Crystal record: AmBr2 (P21/c)

AmBr2 was built from AmI2 (P21/c) by replacing I by Br.

How was it computed?
PBEsol: plane-wave DFT (our DFT code), gave the structure
HSE06: hybrid DFT (VASP), at the PBEsol geometry

Computing times, on virtual CPUs of a shared AMD EPYC server
Method | k-points | One run
PBEsol (our DFT code) | 4×3×3 | 77 s on 2 CPUs
r2SCAN (our DFT code) | 4×3×3 | 90 s on 4 CPUs
HISS (our DFT code) | 2×2×2 | 4.3 min on 12 CPUs
HSE06 (VASP) | 2×2×2 | not given
One run is the wall time to compute the 12-atom cell from scratch, at fixed geometry with those k-points, plus any analysis of its bands, orbitals and charges, which differs between methods.

The formation energy's elemental references include fcc Am and the Br2 molecule. Spin-orbit coupling leaves real trivalent Am with no net moment, so Am's spin moment doesn't compare with a measured moment. Spin-orbit coupling is strong in a 5f shell, and a method leaves it out unless its name or settings say otherwise. Spin-orbit coupling splits 5f bands by about 1 eV, so the gaps, masses and densities of states of a method without it are rough. PBEsol: Without a Hubbard U, the 5f levels lie too near the Fermi level, and PBEsol's volumes for magnetic 5f compounds are typically 4 to 5% below the measured ones. HSE06: A partly filled 5f shell can settle in one of several states, which need not be the lowest, nor the same in every cell. Bulk AmBr2 was computed with parallel spins. At its relaxed geometry under PBEsol, the lower of two antiparallel starts ends within 15 meV per magnetic atom, so the true order is left open.

What does the calculation predict?
Method | Band gap (eV) | Formation energy (eV/atom) | Spin moment per atom (μB) | Volume per atom (Å³)
PBEsol | 0.51 | −1.904 | 2.33 | 30.51
HSE06 | 1.99 | n/a | 2.33 | n/a

In PBEsol the valence edge is mainly Am f. In VASP, PBEsol gives a band gap of 0.33 eV and a volume per atom of 29.68 Å³. The hybrid HISS in our DFT code disagrees on the band gap, giving 3.00 eV. r2SCAN in our DFT code disagrees on the volume per atom, giving 33.11 Å³.

What is known of its stability?
At 0 K, PBEsol finds no imaginary vibration at the zone centre.

Where are the atoms?
The crystal is monoclinic (P21/c). Its primitive cell in fractional coordinates:
a, b, c = 6.873, 7.514, 7.168 Å; α, β, γ = 90°, 98.49°, 90°
Br 0.4007 0.1094 0.2108
Br 0.5993 0.6094 0.2892
Br 0.5993 0.8906 0.7892
Br 0.4007 0.3906 0.7108
Br 0.9192 0.2721 0.9938
Br 0.0808 0.7721 0.5062
Br 0.0808 0.7279 0.0062
Br 0.9192 0.2279 0.4938
Am 0.2093 0.4457 0.3052
Am 0.7907 0.9457 0.1948
Am 0.7907 0.5543 0.6948
Am 0.2093 0.0543 0.8052